Relaxed structures: AlBN2

The amount of Si in strained AlBN2 was varied, by putting it in place of one B atom in cells of 32 and 16 atoms. In each cell the atoms and the lattice normal to the strained plane relaxed.

AlBN2 (C222), under +3% of biaxial strain in the (110) plane ({100} on the underlying cubic axes), relaxed in LDA (CP2K):
{"group": "C222", "cell": {"a": 3.782, "b": 4.068, "c": 8.47}, "sites": [["Al", "4k", 0.25, 0.25, 0.1434], ["B", "4k", 0.25, 0.25, 0.6065], ["N", "2b", 0, 0.5, 0], ["N", "2c", 0, 0.5, 0.5], ["N", "4i", 0, 0, 0.2887]]}

Si substituting for B in AlBN2 (C222), under +3% of biaxial strain in the (110) plane ({100} on the underlying cubic axes), 12.5% Si, relaxed in PBEsol (VASP):
32
Lattice="0 -4.077 3.9229 0 -4.0597 -3.9047 8.4696 0.0087 -3.9138" pbc="T T T"
Al 7.309 -5.079 -4.916
B 5.134 -3.04 -4.885
N 6.071 -3.994 -3.969
N 8.461 -6.094 -3.904
N 2.461 -4.055 -3.91
Al 7.306 -7.142 -2.931
Al 1.227 -5.079 -2.924
Si 5.143 -5.079 -2.924
B 3.296 -2.999 -2.936
Al 7.306 -3.016 -2.917
B 5.14 -1.011 -2.933
N 0.03 -4.066 -1.955
N 2.433 -2.014 -1.967
N 6.012 -2.027 -1.952
N 6.071 -6.164 -1.878
N 2.461 -6.103 -1.938
N 8.461 -4.064 -1.944
N 4.183 -3.997 -1.892
Al 1.197 -7.117 -0.963
Al 1.208 -3.049 -0.972
B 5.133 -3.049 -0.972
B 3.292 -1.003 -1.021
B 3.292 -5.095 -0.922
Al 7.309 -5.079 -0.932
N 4.183 -2.101 -0.051
N 4.228 -6.097 0.018
N 2.433 -4.084 0.024
N 6.012 -4.071 0.009
N 0.03 -2.033 0.012
Al 1.17 -5.088 0.99
B 3.296 -3.099 0.993
N 4.228 -4.078 1.962

Si substituting for B in AlBN2 (C222), under +3% of biaxial strain in the (110) plane ({100} on the underlying cubic axes), 12.5% Si, relaxed in LDA (CP2K):
32
Lattice="0 -4.0769 3.8603 0 -4.0598 -3.8426 8.4696 0.0086 -3.8515" pbc="T T T"
Al 7.315 -5.08 -4.838
B 5.14 -3.041 -4.808
N 6.081 -3.998 -3.904
N 8.462 -6.094 -3.842
N 2.447 -4.055 -3.848
Al 7.312 -7.141 -2.885
Al 1.22 -5.079 -2.878
Si 5.152 -5.079 -2.878
B 3.29 -3.001 -2.889
Al 7.312 -3.017 -2.87
B 5.146 -1.011 -2.886
N 6.081 -6.16 -1.852
N 2.447 -6.103 -1.907
N 0.029 -4.066 -1.925
N 8.462 -4.064 -1.913
N 4.184 -3.999 -1.867
N 2.422 -2.015 -1.935
N 6.023 -2.027 -1.921
Al 1.202 -3.049 -0.956
B 5.14 -3.049 -0.956
B 3.285 -1.002 -1.003
Al 1.191 -7.117 -0.947
B 3.285 -5.096 -0.91
Al 7.315 -5.078 -0.917
N 4.228 -6.098 0.017
N 2.422 -4.083 0.022
N 6.023 -4.071 0.008
N 4.184 -2.099 -0.046
N 0.029 -2.033 0.012
Al 1.166 -5.088 0.974
B 3.29 -3.097 0.976
N 4.228 -4.077 1.931

Si substituting for B in AlBN2 (C222), under +3% of biaxial strain in the (110) plane ({100} on the underlying cubic axes), 25% Si, relaxed in PBEsol (VASP):
16
Lattice="0 -0.0195 3.99 0 4.0684 -0.0201 -8.4696 2.0244 1.9849" pbc="T T T"
Al -1.134 1.012 0.992
B -3.334 3.046 0.982
N -2.4 2.097 1.911
N -4.298 4.002 1.923
N -6.036 2.012 1.997
Si -3.297 1.002 2.987
B -5.211 3.037 2.977
Al -1.137 3.037 2.977
Al -7.284 5.071 2.967
N -8.447 2.023 3.99
N -4.298 2.072 4.032
N -2.4 3.976 4.044
N -6.036 4.061 3.958
Al -7.253 3.027 4.972
B -5.215 5.061 4.962
N -8.447 4.03 5.955

Si substituting for B in AlBN2 (C222), under +3% of biaxial strain in the (110) plane ({100} on the underlying cubic axes), 25% Si, relaxed in LDA (CP2K):
16
Lattice="0 -0.0187 3.9282 0 4.0684 -0.0189 -8.4696 2.0249 1.9547" pbc="T T T"
Al -1.126 1.012 0.977
B -3.327 3.047 0.968
N -2.39 2.094 1.885
N -4.296 4.003 1.898
N -6.048 2.014 1.965
Si -3.291 1.003 2.941
B -5.216 3.037 2.932
Al -1.13 3.037 2.932
Al -7.29 5.071 2.923
N -8.448 2.023 3.928
N -6.048 4.061 3.899
N -4.296 2.071 3.966
N -2.39 3.981 3.979
Al -7.261 3.028 4.896
B -5.223 5.062 4.887
N -8.448 4.033 5.864
